Relaxed structures: TaMo3S6Te2

One point defect at a time was put into TaMo3S6Te2: S vacancy (site 2 of 3); Ta-on-Mo antisite (next to 6 Te); Te vacancy. The perfect cell has 36 atoms. Its lattice was held, and the atoms relaxed.

A neutral S vacancy (site 2 of 3) in TaMo3S6Te2 (P-6m2), 36-atom cell, relaxed in PBE+D3(BJ) (VASP):
{"group": "P31m", "cell": {"a": 5.651, "c": 24.928}, "sites": [["Mo", "1a", 0, 0, 0.2405], ["Mo", "1a", 0, 0, 0.7599], ["Mo", "2b", "1/3", "2/3", 0.2404], ["Mo", "2b", "1/3", "2/3", 0.76], ["Mo", "3c", 0, 0.3333, 0.5002], ["S", "1a", 0, 0, 0.0454], ["S", "2b", "1/3", "2/3", 0.0677], ["S", "2b", "1/3", "2/3", 0.9356], ["S", "3c", 0, 0.3329, 0.8213], ["S", "3c", 0, 0.3329, 0.1791], ["S", "3c", 0, 0.3334, 0.3018], ["S", "3c", 0, 0.3334, 0.6986], ["Ta", "3c", 0, 0.3694, 0.002], ["Te", "1a", 0, 0, 0.4232], ["Te", "1a", 0, 0, 0.5772], ["Te", "2b", "1/3", "2/3", 0.4232], ["Te", "2b", "1/3", "2/3", 0.5771]]}

A neutral Ta-on-Mo antisite (next to 6 Te) in TaMo3S6Te2 (P-6m2), 36-atom cell, relaxed in PBE+D3(BJ) (VASP):
{"group": "P-62m", "cell": {"a": 5.651, "c": 24.928}, "sites": [["Mo", "2d", "1/3", "2/3", 0.5], ["Mo", "6i", 0, 0.6668, 0.2388], ["S", "2e", 0, 0, 0.1774], ["S", "2e", 0, 0, 0.3001], ["S", "4h", "1/3", "2/3", 0.1774], ["S", "4h", "1/3", "2/3", 0.2999], ["S", "6i", 0, 0.6667, 0.0634], ["Ta", "1a", 0, 0, 0], ["Ta", "1b", 0, 0, 0.5], ["Ta", "2c", "1/3", "2/3", 0], ["Te", "6i", 0, 0.661, 0.421]]}

A neutral Te vacancy in TaMo3S6Te2 (P-6m2), 36-atom cell, relaxed in PBE+D3(BJ) (VASP):
{"group": "P31m", "cell": {"a": 5.651, "c": 24.928}, "sites": [["Mo", "1a", 0, 0, 0.2403], ["Mo", "1a", 0, 0, 0.7601], ["Mo", "2b", "1/3", "2/3", 0.2403], ["Mo", "2b", "1/3", "2/3", 0.7602], ["Mo", "3c", 0, 0.3187, 0.4995], ["S", "1a", 0, 0, 0.0635], ["S", "1a", 0, 0, 0.9367], ["S", "2b", "1/3", "2/3", 0.0635], ["S", "2b", "1/3", "2/3", 0.9367], ["S", "3c", 0, 0.333, 0.3016], ["S", "3c", 0, 0.3333, 0.8216], ["S", "3c", 0, 0.3333, 0.1789], ["S", "3c", 0, 0.3337, 0.6989], ["Ta", "3c", 0, 0.3333, 0.0001], ["Te", "1a", 0, 0, 0.5788], ["Te", "2b", "1/3", "2/3", 0.4226], ["Te", "2b", "1/3", "2/3", 0.5745]]}
